Relaxed structures: HfZrN2

Films of HfZrN2 with (100) faces were cut to different thicknesses. Each has the bulk's composition, and bare surfaces. Indices refer to the conventional cell of the ordered crystal (Pmmn). On the hexagonal axes of the simpler crystal in which Zr and Hf aren't told apart, (100) is of the type {11-20}. The in-plane lattice was held at the bulk's, and all atoms relaxed.

HfZrN2 (Pmmn), relaxed in PBEsol (Quantum ESPRESSO):
{"group": "Pmmn", "origin": 2, "cell": {"a": 3.143, "b": 5.413, "c": 5.447}, "sites": [["Hf", "2a", 0.25, 0.25, 0.5833], ["N", "4e", 0.25, 0.5008, 0.2557], ["Zr", "2b", 0.25, 0.75, 0.9169]]}

The (100) surface of HfZrN2 (Pmmn), 4.7 Å film, relaxed in PBEsol (Quantum ESPRESSO):
12
Lattice="5.4129 0 0 0 5.4473 0 0 0 16.1408" pbc="T T F"
N 1.369 1.391 6.612
N 4.044 1.391 6.612
Hf 0 2.905 6.611
Zr 2.706 5.269 6.552
Zr 0 0.391 8.07
Hf 2.706 2.328 8.07
N 1.359 4.063 8.07
N 4.054 4.063 8.07
N 1.369 1.391 9.529
N 4.044 1.391 9.529
Hf 0 2.905 9.53
Zr 2.706 5.269 9.589

The (100) surface of HfZrN2 (Pmmn), 6.3 Å film, relaxed in PBEsol (Quantum ESPRESSO):
16
Lattice="5.4129 0 0 0 5.4473 0 0 0 17.7112" pbc="T T F"
Zr 2.706 5.267 6.53
Hf 0 2.932 6.607
N 1.366 1.388 6.671
N 4.046 1.388 6.671
N 1.355 4.066 7.943
N 4.058 4.066 7.943
Zr 0 0.407 8.084
Hf 2.706 2.32 8.083
Hf 0 3.127 9.628
Zr 2.706 5.04 9.627
N 1.351 1.382 9.768
N 4.061 1.382 9.768
N 1.34 4.059 11.041
N 4.073 4.059 11.041
Hf 2.706 2.515 11.104
Zr 0 0.181 11.181

The (100) surface of HfZrN2 (Pmmn), 7.9 Å film, relaxed in PBEsol (Quantum ESPRESSO):
20
Lattice="5.4129 0 0 0 5.4473 0 0 0 19.2816" pbc="T T F"
Zr 2.706 5.262 6.505
N 1.375 1.391 6.649
N 4.038 1.391 6.649
Hf 0 2.94 6.622
N 1.359 4.06 7.99
N 4.054 4.06 7.99
Zr 0 0.416 8.06
Hf 2.706 2.296 8.082
N 1.354 1.383 9.641
N 4.058 1.383 9.641
Hf 0 3.144 9.641
Zr 2.706 5.006 9.641
Zr 0 0.416 11.222
Hf 2.706 2.296 11.2
N 1.359 4.06 11.292
N 4.054 4.06 11.292
N 1.375 1.391 12.632
N 4.038 1.391 12.632
Hf 0 2.94 12.659
Zr 2.706 5.262 12.776

The (100) surface of HfZrN2 (Pmmn), 9.4 Å film, relaxed in PBEsol (Quantum ESPRESSO):
24
Lattice="5.4129 0 0 0 5.4473 0 0 0 20.852" pbc="T T F"
Zr 2.706 5.262 6.509
Hf 0 2.944 6.605
N 1.374 1.4 6.653
N 4.039 1.4 6.653
N 1.357 4.065 7.982
N 4.056 4.065 7.982
Zr 0 0.429 8.056
Hf 2.706 2.295 8.084
Hf 0 3.163 9.626
Zr 2.706 5.006 9.618
N 1.356 1.39 9.677
N 4.057 1.39 9.677
Zr 0 0.441 11.234
Hf 2.706 2.284 11.226
N 1.35 4.057 11.175
N 4.062 4.057 11.175
Hf 0 3.152 12.768
Zr 2.706 5.019 12.796
N 1.35 1.383 12.87
N 4.063 1.383 12.87
Hf 2.706 2.503 14.247
N 1.332 4.047 14.199
N 4.081 4.047 14.199
Zr 0 0.185 14.343
